Relaxed structures: NaMnCl3

One point defect at a time was put into NaMnCl3: Na vacancy; Mn vacancy; Cl interstitial. The perfect cell has 30 atoms. Its lattice was held, and the atoms relaxed.

NaMnCl3 (R-3), spin-polarized, relaxed in r2SCAN:
{"group": "R-3", "cell": {"a": 6.576, "c": 18.588}, "sites": [["Cl", "18f", 0.0104, 0.3712, 0.9224], ["Mn", "6c", 0, 0, 0.3404], ["Na", "6c", 0, 0, 0.147]]}

A neutral Na vacancy in NaMnCl3 (R-3), 30-atom cell, spin-polarized, relaxed in r2SCAN:
29
Lattice="-3.2879 5.6948 0 6.5758 0 0 0 0 -18.5881" pbc="T T T"
Mn 0 3.797 -18.514
Cl 2.458 0.046 -17.133
Cl 5.307 2.106 -17.133
Cl 2.099 3.543 -17.133
Na 0 0 -15.909
Na 3.288 1.898 -15.1
Cl 0.873 1.838 -13.842
Cl -2.133 4.02 -13.842
Cl 1.26 5.532 -13.842
Mn 0 3.797 -12.525
Mn 0 0 -12.269
Cl -0.874 1.959 -10.952
Cl 2.029 3.958 -10.952
Cl -1.154 5.473 -10.952
Na 3.288 1.898 -9.689
Na 0 3.797 -8.896
Cl 4.476 0.245 -7.65
Cl 1.262 1.696 -7.65
Cl 4.125 3.754 -7.65
Mn 0 0 -6.208
Mn 3.288 1.898 -6.108
Cl 2.069 0.188 -4.834
Cl 5.378 1.698 -4.834
Cl 2.416 3.809 -4.834
Na 0 3.797 -3.44
Cl 1.16 2.135 -1.355
Cl -2.019 3.622 -1.355
Cl 0.858 5.632 -1.355
Mn 3.288 1.898 -0.16

A neutral Na vacancy in NaMnCl3 (R-3), 30-atom cell, spin-polarized, relaxed in r2SCAN+rVV10:
29
Lattice="-3.2669 5.6584 0 6.5337 0 0 0 0 -18.4098" pbc="T T T"
Mn 0 3.772 -18.361
Cl 2.437 0.043 -16.986
Cl 5.278 2.089 -16.986
Cl 2.086 3.526 -16.986
Na 0 0 -15.765
Na 3.267 1.886 -14.986
Cl 0.876 1.828 -13.724
Cl -2.122 3.986 -13.724
Cl 1.246 5.503 -13.724
Mn 0 3.772 -12.408
Mn 0 0 -12.155
Cl -0.878 1.944 -10.836
Cl 2.022 3.926 -10.836
Cl -1.144 5.446 -10.836
Na 3.267 1.886 -9.569
Na 0 3.772 -8.811
Cl 4.445 0.233 -7.562
Cl 1.246 1.692 -7.562
Cl 4.109 3.733 -7.562
Mn 0 0 -6.123
Mn 3.267 1.886 -6.02
Cl 2.053 0.19 -4.741
Cl 5.343 1.683 -4.741
Cl 2.404 3.785 -4.741
Na 0 3.772 -3.404
Cl 1.131 2.088 -1.374
Cl -2.024 3.635 -1.374
Cl 0.893 5.594 -1.374
Mn 3.267 1.886 -0.196

A neutral Mn vacancy in NaMnCl3 (R-3), 30-atom cell, spin-polarized, relaxed in r2SCAN:
29
Lattice="-3.2879 5.6948 0 6.5758 0 0 0 0 -18.5881" pbc="T T T"
Mn 0 3.797 -18.53
Cl 2.417 0.062 -17.205
Cl 5.313 2.062 -17.205
Cl 2.133 3.57 -17.205
Na 0 0 -15.882
Na 3.288 1.898 -15.157
Cl 0.888 1.841 -13.787
Cl -2.137 4.005 -13.787
Cl 1.249 5.543 -13.787
Mn 0 3.797 -12.456
Mn 0 0 -12.224
Cl -0.842 1.952 -10.866
Cl 2.018 3.989 -10.866
Cl -1.176 5.448 -10.866
Na 3.288 1.898 -9.631
Na 0 3.797 -8.757
Cl 4.278 0.334 -7.468
Cl 1.438 1.823 -7.468
Cl 4.148 3.538 -7.468
Mn 3.288 1.898 -6.124
Cl 2.302 0.29 -4.824
Cl 5.173 1.849 -4.824
Cl 2.388 3.556 -4.824
Na 0 3.797 -3.5
Na 0 0 -3.061
Cl 1.116 2.068 -1.504
Cl -2.055 3.694 -1.504
Cl 0.939 5.628 -1.504
Mn 3.288 1.898 -0.221

A neutral Mn vacancy in NaMnCl3 (R-3), 30-atom cell, spin-polarized, relaxed in PBEsol:
29
Lattice="-3.2612 5.6485 0 6.5223 0 0 0 0 -18.4997" pbc="T T T"
Mn 0 3.766 -18.454
Cl 2.427 0.058 -17.136
Cl 5.259 2.073 -17.136
Cl 2.098 3.518 -17.136
Na 0 0 -15.838
Na 3.261 1.883 -15.052
Cl 0.85 1.831 -13.712
Cl -2.1 3.997 -13.712
Cl 1.25 5.469 -13.712
Mn 0 3.766 -12.384
Mn 0 0 -12.176
Cl -0.807 1.932 -10.828
Cl 1.991 3.983 -10.828
Cl -1.184 5.382 -10.828
Na 3.261 1.883 -9.601
Na 0 3.766 -8.687
Cl 4.258 0.344 -7.427
Cl 1.43 1.789 -7.427
Cl 4.095 3.516 -7.427
Mn 3.261 1.883 -6.098
Cl 2.284 0.295 -4.812
Cl 5.125 1.83 -4.812
Cl 2.374 3.524 -4.812
Na 0 3.766 -3.496
Na 0 0 -3.032
Cl 1.124 2.067 -1.482
Cl -2.033 3.641 -1.482
Cl 0.909 5.589 -1.482
Mn 3.261 1.883 -0.207

A neutral Mn vacancy in NaMnCl3 (R-3), 30-atom cell, spin-polarized, relaxed in r2SCAN+rVV10:
29
Lattice="-3.2669 5.6584 0 6.5337 0 0 0 0 -18.4098" pbc="T T T"
Mn 0 3.772 -18.352
Cl 2.392 0.06 -17.031
Cl 5.285 2.041 -17.031
Cl 2.123 3.557 -17.031
Na 0 0 -15.714
Na 3.267 1.886 -15.024
Cl 0.894 1.831 -13.662
Cl -2.128 3.969 -13.662
Cl 1.234 5.516 -13.662
Mn 0 3.772 -12.333
Mn 0 0 -12.103
Cl -0.839 1.938 -10.743
Cl 2.008 3.963 -10.743
Cl -1.169 5.416 -10.743
Na 3.267 1.886 -9.539
Na 0 3.772 -8.665
Cl 4.278 0.332 -7.407
Cl 1.415 1.787 -7.407
Cl 4.107 3.539 -7.407
Mn 3.267 1.886 -6.071
Cl 2.289 0.275 -4.775
Cl 5.151 1.845 -4.775
Cl 2.36 3.538 -4.775
Na 0 3.772 -3.452
Na 0 0 -3.061
Cl 1.101 2.039 -1.5
Cl -2.052 3.685 -1.5
Cl 0.95 5.593 -1.5
Mn 3.267 1.886 -0.225

A neutral Cl interstitial in NaMnCl3 (R-3), 30-atom cell, spin-polarized, relaxed in r2SCAN:
31
Lattice="-3.2879 5.6948 0 6.5758 0 0 0 0 -18.5881" pbc="T T T"
Cl 3.244 5.114 -18.278
Cl 4.957 2.251 -17.453
Cl 1.66 2.419 -16.721
Cl -0.187 5.096 -16.682
Na 0.479 0.09 -15.731
Na 3.541 1.809 -14.945
Cl -1.945 3.941 -13.672
Cl 1.509 5.463 -13.709
Cl 1.14 1.766 -13.529
Mn 0.178 3.76 -12.377
Mn -3.128 5.652 -12.08
Cl -0.751 1.932 -10.798
Cl 2.176 3.955 -10.774
Cl -0.986 5.442 -10.812
Na 3.412 1.887 -9.575
Na 0.091 3.802 -8.835
Cl 4.485 0.235 -7.574
Cl 1.326 1.758 -7.612
Cl 4.263 3.774 -7.573
Mn 0.05 0.042 -6.292
Mn 3.336 1.96 -6.035
Cl 2.461 3.922 -4.752
Cl 2.02 0.309 -4.687
Cl 5.456 1.678 -4.72
Na 0.012 3.923 -3.704
Na 0.127 0.273 -2.407
Cl 4.419 3.319 -1.96
Cl 0.908 2.785 -1.411
Cl 3.154 0.277 -1.312
Mn 2.875 2.577 -0.09
Mn -0.962 4.21 -0.018

A neutral Cl interstitial in NaMnCl3 (R-3), 30-atom cell, spin-polarized, relaxed in PBEsol:
31
Lattice="-3.2612 5.6485 0 6.5223 0 0 0 0 -18.4997" pbc="T T T"
Cl 3.19 5.052 -18.19
Cl 4.899 2.191 -17.4
Cl 1.648 2.372 -16.674
Cl -0.199 5.012 -16.596
Na 0.472 0.046 -15.654
Na 3.521 1.778 -14.877
Cl -1.917 3.912 -13.582
Cl 1.508 5.386 -13.638
Cl 1.106 1.757 -13.479
Mn 0.183 3.725 -12.309
Mn -3.096 5.608 -12.039
Cl -0.702 1.911 -10.757
Cl -0.988 5.382 -10.777
Cl 2.152 3.954 -10.733
Na 3.393 1.879 -9.562
Na 0.098 3.783 -8.762
Cl 1.335 1.727 -7.566
Cl 4.476 0.27 -7.526
Cl 4.205 3.764 -7.531
Mn 0.059 0.058 -6.246
Mn 3.32 1.962 -6.015
Cl 2.005 0.349 -4.673
Cl 5.403 1.662 -4.7
Cl 2.484 3.901 -4.734
Na 0.025 3.911 -3.702
Na 0.161 0.294 -2.364
Cl 4.362 3.25 -1.943
Cl 0.899 2.813 -1.374
Cl 3.053 0.285 -1.296
Mn 2.855 2.567 -0.092
Mn -0.991 4.166 -0.011

A neutral Cl interstitial in NaMnCl3 (R-3), 30-atom cell, spin-polarized, relaxed in r2SCAN+rVV10:
31
Lattice="-3.2669 5.6584 0 6.5337 0 0 0 0 -18.4098" pbc="T T T"
Cl 3.261 5.077 -18.102
Cl 4.958 2.222 -17.275
Cl 1.659 2.429 -16.581
Cl -0.168 5.087 -16.501
Na 0.465 0.107 -15.576
Na 3.531 1.804 -14.824
Cl -1.931 3.916 -13.553
Cl 1.51 5.442 -13.589
Cl 1.157 1.765 -13.407
Mn 0.183 3.745 -12.263
Mn -3.103 5.623 -11.963
Cl -0.756 1.926 -10.692
Cl 2.167 3.936 -10.656
Cl -0.974 5.425 -10.701
Na 3.389 1.884 -9.468
Na 0.076 3.781 -8.753
Cl 4.437 0.224 -7.499
Cl 1.3 1.753 -7.548
Cl 4.228 3.753 -7.496
Mn 0.039 0.048 -6.223
Mn 3.285 1.946 -5.963
Cl 5.401 1.688 -4.672
Cl 2.419 3.912 -4.679
Cl 1.977 0.324 -4.606
Na -0.007 3.909 -3.65
Na -0.133 0.23 -2.373
Cl 4.409 3.313 -1.961
Cl 0.933 2.66 -1.429
Cl 3.306 0.234 -1.33
Mn 2.897 2.526 -0.11
Mn -0.913 4.187 -0.025
